Relaxed structures: InAlP2

One point defect at a time was put into InAlP2: Al vacancy; P-on-Al antisite; In-on-P antisite. The perfect cell has 32 atoms. Its lattice was held, and the atoms relaxed.

A neutral Al vacancy in InAlP2 (P-4m2), 32-atom cell, spin-polarized, relaxed in PBEsol (GPAW):
{"group": "I-42m", "cell": {"a": 11.336, "c": 11.323}, "sites": [["Al", "2b", 0, 0, 0.5], ["Al", "4c", 0, 0.5, 0], ["Al", "8i", 0.2488, 0.2488, 0.4985], ["In", "16j", 0.0028, 0.2452, 0.7588], ["P", "8i", 0.1194, 0.1194, 0.9029], ["P", "8i", 0.1235, 0.1235, 0.3809], ["P", "16j", 0.1236, 0.3722, 0.6158]]}

A neutral P-on-Al antisite in InAlP2 (P-4m2), 32-atom cell, relaxed in PBEsol (GPAW):
{"group": "I-42m", "cell": {"a": 11.336, "c": 11.323}, "sites": [["Al", "2b", 0, 0, 0.5], ["Al", "4c", 0, 0.5, 0], ["Al", "8i", 0.2483, 0.2483, 0.5001], ["In", "16j", 0.0005, 0.2502, 0.2491], ["P", "2a", 0, 0, 0], ["P", "8i", 0.1241, 0.1241, 0.3847], ["P", "8i", 0.1272, 0.1272, 0.8862], ["P", "16j", 0.1245, 0.3745, 0.6141]]}

A neutral In-on-P antisite in InAlP2 (P-4m2), 32-atom cell, relaxed in PBEsol (GPAW):
{"group": "Fmm2", "cell": {"a": 16.031, "b": 16.031, "c": 11.323}, "sites": [["Al", "8d", 0.1244, 0, 0.6312], ["Al", "8d", 0.1405, 0, 0.1089], ["Al", "16e", 0.1242, 0.2471, 0.1267], ["In", "4a", 0, 0, 0.2115], ["In", "8c", 0, 0.1158, 0.3948], ["In", "8c", 0, 0.1288, 0.8735], ["In", "16e", 0.2462, 0.1276, 0.3719], ["P", "4a", 0, 0, 0.7428], ["P", "8b", 0.25, 0.25, 0.2355], ["P", "8c", 0, 0.2391, 0.244], ["P", "8d", 0.2474, 0, 0.743], ["P", "16e", 0.1277, 0.1256, 0.5193], ["P", "16e", 0.1283, 0.1276, 0.0031]]}
